Relaxed structures: BaS3

In BaS3, every Ba atom was replaced by Be or Mg. Each began in the structure of BaS3, and the atoms and the lattice relaxed within its symmetry.

BaS3 (P-421m), relaxed in PBEsol (VASP):
{"group": "P-42_1m", "cell": {"a": 6.825, "c": 4.124}, "sites": [["Ba", "2a", 0, 0, 0], ["S", "2c", 0, 0.5, 0.7896], ["S", "4e", 0.1808, 0.3192, 0.5165]]}

BeS3 (P-421m), unstable to distortion according to a learned potential, relaxed in PBEsol (VASP):
{"group": "P-42_1m", "cell": {"a": 6.071, "c": 4.201}, "sites": [["Be", "2a", 0, 0, 0], ["S", "2c", 0, 0.5, 0.7787], ["S", "4e", 0.1962, 0.6962, 0.0704]]}
